Relaxed structures: C5H10N2O6

Hydrostatic pressure was applied to C5H10N2O6. The atoms and the lattice relaxed at each pressure.

C5H10N2O6 (P21), relaxed in r2SCAN+D3(BJ) (our DFT code) (doubtful: two programs disagree under rVV10):
{"group": "P2_1", "cell": {"a": 6.503, "b": 6.861, "c": 8.976, "beta": 95.0}, "sites": [["C", "2a", 0.1218, 0.4809, 0.142], ["C", "2a", 0.1832, 0.3337, 0.2646], ["C", "2a", 0.1907, 0.4295, 0.9902], ["C", "2a", 0.2353, 0.8815, 0.5423], ["C", "2a", 0.4131, 0.3743, 0.9878], ["H", "2a", 0.0481, 0.9767, 0.8685], ["H", "2a", 0.0972, 0.3108, 0.9402], ["H", "2a", 0.1585, 0.5527, 0.9149], ["H", "2a", 0.1592, 0.7113, 0.2822], ["H", "2a", 0.1644, 0.0568, 0.3051], ["H", "2a", 0.258, 0.1737, 0.5612], ["H", "2a", 0.2613, 0.5888, 0.5473], ["H", "2a", 0.3593, 0.7076, 0.7112], ["H", "2a", 0.3617, 0.044, 0.7168], ["H", "2a", 0.3974, 0.7784, 0.1486], ["N", "2a", 0.2726, 0.0472, 0.6191], ["N", "2a", 0.278, 0.7108, 0.6104], ["O", "2a", 0.1526, 0.8854, 0.4094], ["O", "2a", 0.1583, 0.1538, 0.2177], ["O", "2a", 0.19, 0.6705, 0.1806], ["O", "2a", 0.2361, 0.3809, 0.3934], ["O", "2a", 0.4599, 0.3354, 0.8508], ["O", "2a", 0.4627, 0.8631, 0.9021]]}

C5H10N2O6 (P21), relaxed in rVV10 (our DFT code) (doubtful: two programs disagree under rVV10):
{"group": "P2_1", "cell": {"a": 6.491, "b": 6.931, "c": 9.012, "beta": 95.53}, "sites": [["C", "2a", 0.1197, 0.4805, 0.1419], ["C", "2a", 0.1827, 0.3343, 0.2656], ["C", "2a", 0.1891, 0.4301, 0.9898], ["C", "2a", 0.2346, 0.8806, 0.5433], ["C", "2a", 0.4133, 0.375, 0.9873], ["H", "2a", 0.0517, 0.9759, 0.8698], ["H", "2a", 0.0936, 0.3124, 0.9389], ["H", "2a", 0.1555, 0.7128, 0.2829], ["H", "2a", 0.1557, 0.5534, 0.9147], ["H", "2a", 0.1629, 0.0566, 0.3057], ["H", "2a", 0.2565, 0.1728, 0.5623], ["H", "2a", 0.2622, 0.5882, 0.547], ["H", "2a", 0.3612, 0.7059, 0.7129], ["H", "2a", 0.3622, 0.0437, 0.7193], ["H", "2a", 0.3964, 0.7789, 0.1503], ["N", "2a", 0.2716, 0.0463, 0.6207], ["N", "2a", 0.2792, 0.7099, 0.6109], ["O", "2a", 0.1491, 0.8849, 0.4093], ["O", "2a", 0.1574, 0.1542, 0.2177], ["O", "2a", 0.1868, 0.6714, 0.1805], ["O", "2a", 0.2365, 0.3806, 0.3957], ["O", "2a", 0.4587, 0.3361, 0.8489], ["O", "2a", 0.459, 0.8635, 0.9022]]}

C5H10N2O6 (P21), relaxed in HSE06+D3(BJ) (our DFT code):
{"group": "P2_1", "cell": {"a": 6.708, "b": 6.948, "c": 8.984, "beta": 95.84}, "sites": [["C", "2a", 0.1307, 0.4871, 0.1444], ["C", "2a", 0.1799, 0.3391, 0.2673], ["C", "2a", 0.1918, 0.4271, 0.9938], ["C", "2a", 0.2381, 0.8813, 0.536], ["C", "2a", 0.4056, 0.3654, 0.9926], ["H", "2a", 0.0339, 0.9934, 0.8673], ["H", "2a", 0.0967, 0.3101, 0.9477], ["H", "2a", 0.1517, 0.0657, 0.3041], ["H", "2a", 0.163, 0.5461, 0.9155], ["H", "2a", 0.1749, 0.7204, 0.2773], ["H", "2a", 0.2555, 0.1693, 0.5606], ["H", "2a", 0.2686, 0.5925, 0.5372], ["H", "2a", 0.3574, 0.0379, 0.7143], ["H", "2a", 0.3616, 0.7084, 0.7033], ["H", "2a", 0.414, 0.7694, 0.1434], ["N", "2a", 0.2709, 0.0427, 0.616], ["N", "2a", 0.2851, 0.7126, 0.6009], ["O", "2a", 0.1401, 0.1646, 0.2199], ["O", "2a", 0.1576, 0.8879, 0.4031], ["O", "2a", 0.2102, 0.6688, 0.1807], ["O", "2a", 0.2375, 0.3813, 0.3957], ["O", "2a", 0.4483, 0.3247, 0.8568], ["O", "2a", 0.4742, 0.8519, 0.8971]]}

C5H10N2O6 (P21), at 2 GPa, relaxed in r2SCAN+D3(BJ) (our DFT code):
{"group": "P2_1", "cell": {"a": 6.179, "b": 6.644, "c": 8.871, "beta": 93.69}, "sites": [["C", "2a", 0.1106, 0.4763, 0.1427], ["C", "2a", 0.1858, 0.3278, 0.2643], ["C", "2a", 0.1873, 0.4339, 0.988], ["C", "2a", 0.2388, 0.8801, 0.5514], ["C", "2a", 0.4211, 0.3843, 0.9812], ["H", "2a", 0.0669, 0.961, 0.8661], ["H", "2a", 0.0937, 0.3117, 0.9344], ["H", "2a", 0.1411, 0.7056, 0.2917], ["H", "2a", 0.1495, 0.5632, 0.9154], ["H", "2a", 0.1766, 0.0442, 0.309], ["H", "2a", 0.2587, 0.5787, 0.5599], ["H", "2a", 0.2666, 0.1813, 0.5621], ["H", "2a", 0.3668, 0.7023, 0.722], ["H", "2a", 0.3731, 0.0529, 0.7221], ["H", "2a", 0.3781, 0.788, 0.1586], ["N", "2a", 0.2791, 0.7052, 0.6224], ["N", "2a", 0.2818, 0.0533, 0.6239], ["O", "2a", 0.1503, 0.8811, 0.4188], ["O", "2a", 0.1671, 0.6743, 0.185], ["O", "2a", 0.1747, 0.1413, 0.2179], ["O", "2a", 0.2371, 0.3801, 0.3937], ["O", "2a", 0.4478, 0.8733, 0.9095], ["O", "2a", 0.4712, 0.348, 0.8419]]}

C5H10N2O6 (P21), at 2 GPa, relaxed in rVV10 (our DFT code):
{"group": "P2_1", "cell": {"a": 6.172, "b": 6.747, "c": 8.903, "beta": 94.88}, "sites": [["C", "2a", 0.1113, 0.4762, 0.1425], ["C", "2a", 0.1858, 0.4351, 0.9874], ["C", "2a", 0.1879, 0.3286, 0.2653], ["C", "2a", 0.2353, 0.8794, 0.551], ["C", "2a", 0.4207, 0.3844, 0.9803], ["H", "2a", 0.068, 0.9619, 0.8681], ["H", "2a", 0.0885, 0.3153, 0.9324], ["H", "2a", 0.1392, 0.7077, 0.2916], ["H", "2a", 0.147, 0.5644, 0.9152], ["H", "2a", 0.1758, 0.0455, 0.3082], ["H", "2a", 0.2568, 0.5794, 0.557], ["H", "2a", 0.2633, 0.179, 0.5636], ["H", "2a", 0.3654, 0.7001, 0.7227], ["H", "2a", 0.3706, 0.0499, 0.7253], ["H", "2a", 0.3812, 0.7875, 0.1609], ["N", "2a", 0.2773, 0.7047, 0.6209], ["N", "2a", 0.2785, 0.0509, 0.6251], ["O", "2a", 0.1436, 0.8819, 0.4164], ["O", "2a", 0.1688, 0.6737, 0.1852], ["O", "2a", 0.1766, 0.1432, 0.2172], ["O", "2a", 0.2396, 0.3787, 0.3968], ["O", "2a", 0.4427, 0.8724, 0.91], ["O", "2a", 0.4666, 0.3482, 0.8394]]}

C5H10N2O6 (P21), at 2 GPa, relaxed in HSE06+D3(BJ) (our DFT code):
{"group": "P2_1", "cell": {"a": 6.206, "b": 6.738, "c": 8.91, "beta": 95.32}, "sites": [["C", "2a", 0.116, 0.4797, 0.145], ["C", "2a", 0.1852, 0.4315, 0.9917], ["C", "2a", 0.1854, 0.331, 0.2671], ["C", "2a", 0.2372, 0.8798, 0.5466], ["C", "2a", 0.417, 0.3798, 0.9848], ["H", "2a", 0.0615, 0.9708, 0.8651], ["H", "2a", 0.0884, 0.3104, 0.9408], ["H", "2a", 0.1464, 0.557, 0.9172], ["H", "2a", 0.1519, 0.7117, 0.2882], ["H", "2a", 0.1709, 0.0506, 0.3079], ["H", "2a", 0.2593, 0.5827, 0.5527], ["H", "2a", 0.2618, 0.1767, 0.562], ["H", "2a", 0.3608, 0.7032, 0.7186], ["H", "2a", 0.3667, 0.0467, 0.7218], ["H", "2a", 0.3907, 0.7851, 0.1551], ["N", "2a", 0.2778, 0.0488, 0.6215], ["N", "2a", 0.2792, 0.7071, 0.6157], ["O", "2a", 0.1512, 0.8829, 0.4127], ["O", "2a", 0.1678, 0.1489, 0.2198], ["O", "2a", 0.1818, 0.6719, 0.185], ["O", "2a", 0.2377, 0.3795, 0.3967], ["O", "2a", 0.449, 0.8678, 0.9068], ["O", "2a", 0.4609, 0.3444, 0.8466]]}

C5H10N2O6 (P21), at 4 GPa, relaxed in r2SCAN+D3(BJ) (our DFT code):
{"group": "P2_1", "cell": {"a": 5.974, "b": 6.549, "c": 8.811, "beta": 94.08}, "sites": [["C", "2a", 0.1077, 0.4765, 0.1456], ["C", "2a", 0.1806, 0.438, 0.9887], ["C", "2a", 0.1903, 0.3256, 0.2659], ["C", "2a", 0.2365, 0.8789, 0.5548], ["C", "2a", 0.42, 0.3861, 0.978], ["H", "2a", 0.0755, 0.96, 0.8619], ["H", "2a", 0.0813, 0.317, 0.9329], ["H", "2a", 0.1364, 0.7078, 0.2974], ["H", "2a", 0.1408, 0.5715, 0.9183], ["H", "2a", 0.1821, 0.0397, 0.3104], ["H", "2a", 0.252, 0.5733, 0.5631], ["H", "2a", 0.2692, 0.1838, 0.5643], ["H", "2a", 0.3666, 0.6967, 0.7267], ["H", "2a", 0.3765, 0.053, 0.7267], ["H", "2a", 0.3788, 0.7884, 0.1654], ["N", "2a", 0.2752, 0.7013, 0.6263], ["N", "2a", 0.2832, 0.0542, 0.627], ["O", "2a", 0.1428, 0.8808, 0.4212], ["O", "2a", 0.1661, 0.6759, 0.1901], ["O", "2a", 0.1847, 0.1373, 0.2183], ["O", "2a", 0.2414, 0.3781, 0.3969], ["O", "2a", 0.44, 0.8735, 0.9136], ["O", "2a", 0.4655, 0.3506, 0.837]]}

C5H10N2O6 (P21), at 4 GPa, relaxed in rVV10 (our DFT code):
{"group": "P2_1", "cell": {"a": 5.996, "b": 6.641, "c": 8.831, "beta": 94.89}, "sites": [["C", "2a", 0.1081, 0.4758, 0.1445], ["C", "2a", 0.1811, 0.4383, 0.9873], ["C", "2a", 0.1917, 0.3263, 0.2665], ["C", "2a", 0.2339, 0.8784, 0.5549], ["C", "2a", 0.4211, 0.3871, 0.9769], ["H", "2a", 0.0758, 0.9594, 0.8647], ["H", "2a", 0.0801, 0.3184, 0.9307], ["H", "2a", 0.1328, 0.7089, 0.297], ["H", "2a", 0.14, 0.5711, 0.9167], ["H", "2a", 0.1803, 0.0404, 0.31], ["H", "2a", 0.2517, 0.574, 0.5608], ["H", "2a", 0.2668, 0.1821, 0.5652], ["H", "2a", 0.3676, 0.6951, 0.7271], ["H", "2a", 0.3763, 0.0513, 0.7289], ["H", "2a", 0.379, 0.7893, 0.1674], ["N", "2a", 0.2751, 0.7009, 0.6253], ["N", "2a", 0.2814, 0.0526, 0.628], ["O", "2a", 0.1367, 0.8817, 0.4199], ["O", "2a", 0.1655, 0.6756, 0.1896], ["O", "2a", 0.1856, 0.1385, 0.2176], ["O", "2a", 0.2442, 0.3774, 0.3991], ["O", "2a", 0.436, 0.8729, 0.9139], ["O", "2a", 0.4645, 0.3522, 0.8342]]}

C5H10N2O6 (P21), at 6 GPa, relaxed in r2SCAN+D3(BJ) (our DFT code):
{"group": "P2_1", "cell": {"a": 5.833, "b": 6.456, "c": 8.785, "beta": 94.03}, "sites": [["C", "2a", 0.1043, 0.4765, 0.148], ["C", "2a", 0.1756, 0.4405, 0.99], ["C", "2a", 0.1921, 0.3239, 0.2672], ["C", "2a", 0.2369, 0.8782, 0.5579], ["C", "2a", 0.4193, 0.388, 0.9764], ["H", "2a", 0.0721, 0.32, 0.9329], ["H", "2a", 0.0827, 0.9589, 0.858], ["H", "2a", 0.1327, 0.7094, 0.302], ["H", "2a", 0.1353, 0.5773, 0.9212], ["H", "2a", 0.1859, 0.0354, 0.3122], ["H", "2a", 0.2479, 0.5686, 0.5665], ["H", "2a", 0.2737, 0.1867, 0.5651], ["H", "2a", 0.3685, 0.6925, 0.7299], ["H", "2a", 0.3776, 0.7886, 0.1691], ["H", "2a", 0.3813, 0.0548, 0.7291], ["N", "2a", 0.2741, 0.6982, 0.6297], ["N", "2a", 0.2871, 0.0559, 0.6289], ["O", "2a", 0.1401, 0.8803, 0.4242], ["O", "2a", 0.1633, 0.6779, 0.194], ["O", "2a", 0.1908, 0.1334, 0.2192], ["O", "2a", 0.2439, 0.3772, 0.3985], ["O", "2a", 0.4356, 0.8738, 0.916], ["O", "2a", 0.4624, 0.3519, 0.8348]]}

C5H10N2O6 (P21), at 6 GPa, relaxed in rVV10 (VASP):
{"group": "P2_1", "cell": {"a": 5.839, "b": 6.542, "c": 8.781, "beta": 94.78}, "sites": [["C", "2a", 0.1038, 0.4754, 0.1465], ["C", "2a", 0.1763, 0.4414, 0.9878], ["C", "2a", 0.1937, 0.3247, 0.2675], ["C", "2a", 0.2346, 0.878, 0.5582], ["C", "2a", 0.4205, 0.3886, 0.975], ["H", "2a", 0.0712, 0.3221, 0.9292], ["H", "2a", 0.0844, 0.957, 0.8616], ["H", "2a", 0.1272, 0.7106, 0.3022], ["H", "2a", 0.1345, 0.5778, 0.9189], ["H", "2a", 0.184, 0.035, 0.3124], ["H", "2a", 0.2468, 0.5695, 0.5643], ["H", "2a", 0.2715, 0.1853, 0.5657], ["H", "2a", 0.3698, 0.6908, 0.7303], ["H", "2a", 0.3759, 0.7883, 0.1719], ["H", "2a", 0.3809, 0.0539, 0.7316], ["N", "2a", 0.2743, 0.6981, 0.6287], ["N", "2a", 0.2861, 0.0547, 0.6296], ["O", "2a", 0.1325, 0.8815, 0.4224], ["O", "2a", 0.1609, 0.6779, 0.1935], ["O", "2a", 0.1924, 0.1341, 0.2184], ["O", "2a", 0.2473, 0.3772, 0.4013], ["O", "2a", 0.4308, 0.8732, 0.9158], ["O", "2a", 0.4624, 0.3529, 0.8312]]}

C5H10N2O6 (P21), at 6 GPa, relaxed in HSE06+D3(BJ) (our DFT code):
{"group": "P2_1", "cell": {"a": 5.863, "b": 6.499, "c": 8.783, "beta": 94.62}, "sites": [["C", "2a", 0.1061, 0.4774, 0.1477], ["C", "2a", 0.1774, 0.4384, 0.9907], ["C", "2a", 0.1903, 0.3254, 0.268], ["C", "2a", 0.2369, 0.8783, 0.5556], ["C", "2a", 0.4195, 0.386, 0.9786], ["H", "2a", 0.0743, 0.3178, 0.9344], ["H", "2a", 0.0802, 0.9606, 0.8598], ["H", "2a", 0.1368, 0.7104, 0.2993], ["H", "2a", 0.1371, 0.5733, 0.9207], ["H", "2a", 0.1827, 0.0384, 0.3114], ["H", "2a", 0.25, 0.5714, 0.5634], ["H", "2a", 0.2703, 0.1844, 0.5637], ["H", "2a", 0.3672, 0.6946, 0.7284], ["H", "2a", 0.3773, 0.0539, 0.7283], ["H", "2a", 0.3798, 0.7888, 0.1659], ["N", "2a", 0.2758, 0.7, 0.6267], ["N", "2a", 0.2851, 0.0544, 0.627], ["O", "2a", 0.1422, 0.8803, 0.4215], ["O", "2a", 0.1663, 0.6764, 0.1922], ["O", "2a", 0.1861, 0.1369, 0.2199], ["O", "2a", 0.2426, 0.3773, 0.3991], ["O", "2a", 0.4364, 0.8723, 0.9138], ["O", "2a", 0.4623, 0.351, 0.8378]]}

C5H10N2O6 (P21), at 8 GPa, relaxed in r2SCAN+D3(BJ) (our DFT code):
{"group": "P2_1", "cell": {"a": 5.654, "b": 6.322, "c": 8.937, "beta": 94.22}, "sites": [["C", "2a", 0.0996, 0.4787, 0.155], ["C", "2a", 0.1647, 0.4425, 0.9982], ["C", "2a", 0.1917, 0.3229, 0.2713], ["C", "2a", 0.2422, 0.8762, 0.5619], ["C", "2a", 0.4136, 0.3868, 0.9803], ["H", "2a", 0.0537, 0.3228, 0.9418], ["H", "2a", 0.0928, 0.9629, 0.848], ["H", "2a", 0.1229, 0.5831, 0.9316], ["H", "2a", 0.1402, 0.7118, 0.308], ["H", "2a", 0.1927, 0.0309, 0.3171], ["H", "2a", 0.2409, 0.5609, 0.5735], ["H", "2a", 0.2818, 0.1902, 0.5648], ["H", "2a", 0.3667, 0.6862, 0.7348], ["H", "2a", 0.3825, 0.7906, 0.1677], ["H", "2a", 0.3865, 0.0601, 0.7299], ["N", "2a", 0.275, 0.6934, 0.6341], ["N", "2a", 0.2944, 0.0587, 0.6295], ["O", "2a", 0.1467, 0.8771, 0.4291], ["O", "2a", 0.165, 0.6833, 0.2001], ["O", "2a", 0.1955, 0.1288, 0.2243], ["O", "2a", 0.2425, 0.3778, 0.4008], ["O", "2a", 0.4325, 0.8701, 0.9164], ["O", "2a", 0.4512, 0.3523, 0.84]]}

C5H10N2O6 (P21), at 8 GPa, relaxed in HSE06+D3(BJ) (our DFT code):
{"group": "P2_1", "cell": {"a": 5.701, "b": 6.396, "c": 8.849, "beta": 94.97}, "sites": [["C", "2a", 0.1034, 0.479, 0.1527], ["C", "2a", 0.1687, 0.4407, 0.9957], ["C", "2a", 0.1918, 0.3243, 0.2712], ["C", "2a", 0.2389, 0.8764, 0.5593], ["C", "2a", 0.4156, 0.3862, 0.9796], ["H", "2a", 0.0594, 0.3207, 0.9394], ["H", "2a", 0.0879, 0.9636, 0.8526], ["H", "2a", 0.1264, 0.5787, 0.9275], ["H", "2a", 0.14, 0.7127, 0.3045], ["H", "2a", 0.1869, 0.0347, 0.3152], ["H", "2a", 0.2437, 0.565, 0.5686], ["H", "2a", 0.2752, 0.1867, 0.5647], ["H", "2a", 0.3653, 0.6888, 0.7331], ["H", "2a", 0.3813, 0.0564, 0.7306], ["H", "2a", 0.3837, 0.7908, 0.1676], ["N", "2a", 0.275, 0.6956, 0.6306], ["N", "2a", 0.2891, 0.0557, 0.6289], ["O", "2a", 0.1437, 0.8784, 0.4252], ["O", "2a", 0.1687, 0.6798, 0.1975], ["O", "2a", 0.1913, 0.1335, 0.2235], ["O", "2a", 0.2437, 0.3772, 0.4018], ["O", "2a", 0.4324, 0.8698, 0.9152], ["O", "2a", 0.4536, 0.3532, 0.8389]]}
